Relaxed structures: GaAl3Sb4

One point defect at a time was put into GaAl3Sb4: Al vacancy (site 2 of 2); Sb-on-Ga antisite; Sb vacancy. The perfect cell has 32 atoms. Its lattice was held, and the atoms relaxed.

GaAl3Sb4 (I-42m), relaxed in r2SCAN:
{"group": "I-42m", "cell": {"a": 6.167, "c": 12.333}, "sites": [["Al", "2b", 0, 0, 0.5], ["Al", "4d", 0, 0.5, 0.25], ["Ga", "2a", 0, 0, 0], ["Sb", "8i", 0.249, 0.249, 0.1248]]}

A neutral Al vacancy (site 2 of 2) in GaAl3Sb4 (I-42m), 32-atom cell, relaxed in r2SCAN:
{"group": "I-4m2", "cell": {"a": 8.722, "c": 24.667}, "sites": [["Al", "2a", 0, 0, 0], ["Al", "2c", 0, 0.5, 0.25], ["Al", "2d", 0, 0.5, 0.75], ["Al", "16j", 0.2452, 0.2493, 0.6235], ["Ga", "4e", 0, 0, 0.2496], ["Ga", "4f", 0, 0.5, 0.0016], ["Sb", "8i", 0, 0.2437, 0.5579], ["Sb", "8i", 0, 0.2485, 0.3127], ["Sb", "8i", 0, 0.2501, 0.8129], ["Sb", "8i", 0, 0.2502, 0.063]]}

A neutral Al vacancy (site 2 of 2) in GaAl3Sb4 (I-42m), 32-atom cell, relaxed in PBEsol:
{"group": "I-4m2", "cell": {"a": 8.693, "c": 24.583}, "sites": [["Al", "2a", 0, 0, 0], ["Al", "2c", 0, 0.5, 0.25], ["Al", "2d", 0, 0.5, 0.75], ["Al", "16j", 0.2417, 0.2481, 0.6226], ["Ga", "4e", 0, 0, 0.2484], ["Ga", "4f", 0, 0.5, 0], ["Sb", "8i", 0, 0.2313, 0.5542], ["Sb", "8i", 0, 0.2475, 0.3125], ["Sb", "8i", 0, 0.2514, 0.814], ["Sb", "8i", 0, 0.2517, 0.063]]}

A neutral Sb-on-Ga antisite in GaAl3Sb4 (I-42m), 32-atom cell, relaxed in r2SCAN:
{"group": "I-4m2", "cell": {"a": 8.722, "c": 24.667}, "sites": [["Al", "4e", 0, 0, 0.2467], ["Al", "4f", 0, 0.5, 0.504], ["Al", "16j", 0.2455, 0.2463, 0.3733], ["Ga", "2b", 0, 0, 0.5], ["Ga", "2c", 0, 0.5, 0.25], ["Ga", "2d", 0, 0.5, 0.75], ["Sb", "2a", 0, 0, 0], ["Sb", "8i", 0, 0.2458, 0.5631], ["Sb", "8i", 0, 0.2467, 0.3098], ["Sb", "8i", 0, 0.2523, 0.8139], ["Sb", "8i", 0, 0.2761, 0.067]]}

A neutral Sb-on-Ga antisite in GaAl3Sb4 (I-42m), 32-atom cell, relaxed in PBEsol:
{"group": "I-4m2", "cell": {"a": 8.693, "c": 24.583}, "sites": [["Al", "4e", 0, 0, 0.2465], ["Al", "4f", 0, 0.5, 0.5047], ["Al", "16j", 0.2455, 0.2466, 0.3733], ["Ga", "2b", 0, 0, 0.5], ["Ga", "2c", 0, 0.5, 0.25], ["Ga", "2d", 0, 0.5, 0.75], ["Sb", "2a", 0, 0, 0], ["Sb", "8i", 0, 0.245, 0.5632], ["Sb", "8i", 0, 0.247, 0.3096], ["Sb", "8i", 0, 0.2528, 0.8138], ["Sb", "8i", 0, 0.2764, 0.0668]]}

A neutral Sb vacancy in GaAl3Sb4 (I-42m), 32-atom cell, relaxed in r2SCAN:
31
Lattice="-6.1673 -6.1673 0 -6.1673 6.1673 0 -6.1673 0 -12.3334" pbc="T T T"
Ga -12.351 -0.016 -12.265
Ga -6.573 -0.406 -12.033
Sb -10.753 -1.716 -10.999
Sb -14.051 1.582 -10.999
Sb -7.737 1.559 -10.758
Sb -10.775 4.598 -10.758
Al -9.313 -0.119 -9.328
Al -12.454 3.022 -9.328
Al -12.253 -3.069 -9.242
Al -15.404 0.082 -9.242
Sb -10.82 1.514 -7.788
Sb -13.845 -1.511 -7.73
Sb -7.692 -1.524 -7.715
Sb -10.717 -4.55 -7.6
Al -6.149 0.019 -6.152
Ga -9.24 3.095 -6.234
Al -12.306 0.028 -6.114
Ga -9.141 -2.974 -6.007
Sb -4.562 -1.525 -4.63
Sb -7.692 1.605 -4.63
Sb -7.509 -4.503 -4.471
Sb -10.67 -1.341 -4.471
Al -3.025 0.085 -3.128
Al -6.082 3.143 -3.128
Al -5.828 -3.058 -2.784
Al -9.226 0.339 -2.784
Sb -7.838 4.497 -1.631
Sb -7.66 -1.492 -1.538
Sb -4.648 1.519 -1.54
Al -9.674 2.66 -0.7
Al -9.244 -3.077 -0.069

A neutral Sb vacancy in GaAl3Sb4 (I-42m), 32-atom cell, relaxed in PBEsol:
31
Lattice="-6.1465 -6.1465 0 -6.1465 6.1465 0 -6.1465 0 -12.2913" pbc="T T T"
Ga -12.318 -0.025 -12.222
Ga -6.564 -0.418 -11.98
Sb -10.706 -1.728 -10.987
Sb -14.021 1.587 -10.987
Sb -7.709 1.563 -10.716
Sb -10.731 4.584 -10.716
Al -9.284 -0.127 -9.311
Al -12.42 3.009 -9.311
Al -12.197 -3.058 -9.207
Al -15.352 0.096 -9.207
Sb -10.791 1.502 -7.771
Sb -13.798 -1.505 -7.709
Sb -7.665 -1.519 -7.692
Sb -10.674 -4.527 -7.548
Ga -9.212 3.081 -6.227
Al -12.268 0.025 -6.089
Al -6.132 0.015 -6.122
Ga -9.098 -2.952 -5.968
Sb -4.541 -1.527 -4.612
Sb -7.674 1.606 -4.612
Sb -7.465 -4.476 -4.441
Sb -10.622 -1.318 -4.441
Al -3.009 0.089 -3.118
Al -6.057 3.137 -3.118
Al -5.771 -3.067 -2.753
Al -9.214 0.376 -2.753
Sb -7.632 -1.486 -1.554
Sb -7.828 4.465 -1.623
Sb -4.64 1.506 -1.531
Al -9.666 2.627 -0.726
Al -9.21 -3.064 -0.078
